Relaxed structures: GdIr2

In GdIr2, one Gd atom in 8 was replaced by Zr, Lu or Hf. All runs used one cell of 24 atoms, in which the atoms and the lattice relaxed.

GdIr2 (Fd-3m), spin-polarized, relaxed in PBEsol (our DFT code):
{"group": "Fd-3m", "origin": 2, "cell": {"a": 7.513}, "sites": [["Gd", "8a", 0.125, 0.125, 0.125], ["Ir", "16d", 0, 0, 0.5]]}

GdIr2 (Fd-3m), spin-polarized, relaxed in r2SCAN (VASP):
{"group": "Fd-3m", "origin": 2, "cell": {"a": 7.573}, "sites": [["Gd", "8a", 0.125, 0.125, 0.125], ["Ir", "16d", 0, 0, 0.5]]}

GdIr2 (Fd-3m), spin-polarized, relaxed in HSE06 (our DFT code):
{"group": "Fd-3m", "origin": 2, "cell": {"a": 7.548}, "sites": [["Gd", "8a", 0.125, 0.125, 0.125], ["Ir", "16d", 0, 0, 0.5]]}

Zr substituting for Gd in GdIr2 (Fd-3m), 1 in 8, spin-polarized, relaxed in PBEsol (our DFT code):
{"group": "P-43m", "cell": {"a": 7.493}, "sites": [["Gd", "3c", 0, 0.5, 0.5], ["Gd", "4e", 0.2502, 0.2502, 0.2502], ["Ir", "4e", 0.3746, 0.3746, 0.6254], ["Ir", "12i", 0.1224, 0.1224, 0.63], ["Zr", "1a", 0, 0, 0]]}

Zr substituting for Gd in GdIr2 (Fd-3m), 1 in 8, spin-polarized, relaxed in r2SCAN (VASP):
{"group": "P-43m", "cell": {"a": 7.552}, "sites": [["Gd", "3c", 0, 0.5, 0.5], ["Gd", "4e", 0.2501, 0.2501, 0.2501], ["Ir", "4e", 0.3745, 0.3745, 0.6255], ["Ir", "12i", 0.1222, 0.1222, 0.6303], ["Zr", "1a", 0, 0, 0]]}

Zr substituting for Gd in GdIr2 (Fd-3m), 1 in 8, spin-polarized, relaxed in HSE06 (our DFT code):
{"group": "P-43m", "cell": {"a": 7.525}, "sites": [["Gd", "3c", 0, 0.5, 0.5], ["Gd", "4e", 0.2503, 0.2503, 0.2503], ["Ir", "4e", 0.3745, 0.3745, 0.6255], ["Ir", "12i", 0.1219, 0.1219, 0.6311], ["Zr", "1a", 0, 0, 0]]}

Lu substituting for Gd in GdIr2 (Fd-3m), 1 in 8, spin-polarized, relaxed in PBEsol (our DFT code):
{"group": "P-43m", "cell": {"a": 7.503}, "sites": [["Gd", "3c", 0, 0.5, 0.5], ["Gd", "4e", 0.2497, 0.2497, 0.2497], ["Ir", "4e", 0.3748, 0.3748, 0.6252], ["Ir", "12i", 0.124, 0.124, 0.627], ["Lu", "1a", 0, 0, 0]]}

Lu substituting for Gd in GdIr2 (Fd-3m), 1 in 8, spin-polarized, relaxed in r2SCAN (VASP):
{"group": "P-43m", "cell": {"a": 7.562}, "sites": [["Gd", "3c", 0, 0.5, 0.5], ["Gd", "4e", 0.2496, 0.2496, 0.2496], ["Ir", "4e", 0.3748, 0.3748, 0.6252], ["Ir", "12i", 0.1239, 0.1239, 0.6272], ["Lu", "1a", 0, 0, 0]]}

Lu substituting for Gd in GdIr2 (Fd-3m), 1 in 8, spin-polarized, relaxed in HSE06 (our DFT code):
{"group": "P-43m", "cell": {"a": 7.538}, "sites": [["Gd", "3c", 0, 0.5, 0.5], ["Gd", "4e", 0.2495, 0.2495, 0.2495], ["Ir", "4e", 0.3748, 0.3748, 0.6252], ["Ir", "12i", 0.124, 0.124, 0.627], ["Lu", "1a", 0, 0, 0]]}

Hf substituting for Gd in GdIr2 (Fd-3m), 1 in 8, spin-polarized, relaxed in PBEsol (our DFT code):
{"group": "P-43m", "cell": {"a": 7.491}, "sites": [["Gd", "3c", 0, 0.5, 0.5], ["Gd", "4e", 0.2503, 0.2503, 0.2503], ["Hf", "1a", 0, 0, 0], ["Ir", "4e", 0.3745, 0.3745, 0.6255], ["Ir", "12i", 0.1221, 0.1221, 0.6306]]}

Hf substituting for Gd in GdIr2 (Fd-3m), 1 in 8, spin-polarized, relaxed in r2SCAN (VASP):
{"group": "P-43m", "cell": {"a": 7.548}, "sites": [["Gd", "3c", 0, 0.5, 0.5], ["Gd", "4e", 0.2502, 0.2502, 0.2502], ["Hf", "1a", 0, 0, 0], ["Ir", "4e", 0.3744, 0.3744, 0.6256], ["Ir", "12i", 0.1218, 0.1218, 0.6313]]}

Hf substituting for Gd in GdIr2 (Fd-3m), 1 in 8, spin-polarized, relaxed in HSE06 (our DFT code):
{"group": "P-43m", "cell": {"a": 7.524}, "sites": [["Gd", "3c", 0, 0.5, 0.5], ["Gd", "4e", 0.2505, 0.2505, 0.2505], ["Hf", "1a", 0, 0, 0], ["Ir", "4e", 0.3744, 0.3744, 0.6256], ["Ir", "12i", 0.1216, 0.1216, 0.6317]]}
